Relaxed structures: In2GaAlO6

One point defect at a time was put into In2GaAlO6: O vacancy (next to 1 Al); O vacancy (next to 3 Ga); O vacancy (next to 3 Al). The perfect cell has 30 atoms. Its lattice was held, and the atoms relaxed.

A neutral O vacancy (next to 3 Ga) in In2GaAlO6 (P-6m2), 30-atom cell, relaxed in PBEsol (Quantum ESPRESSO):
{"group": "P-62m", "cell": {"a": 5.698, "c": 11.964}, "sites": [["Al", "3g", 0, 0.6623, 0.5], ["Ga", "3f", 0, 0.3146, 0], ["In", "2e", 0, 0, 0.2627], ["In", "4h", "1/3", "2/3", 0.2493], ["O", "1b", 0, 0, 0.5], ["O", "2c", "1/3", "2/3", 0], ["O", "2d", "1/3", "2/3", 0.5], ["O", "6i", 0, 0.322, 0.1648], ["O", "6i", 0, 0.6609, 0.3429]]}
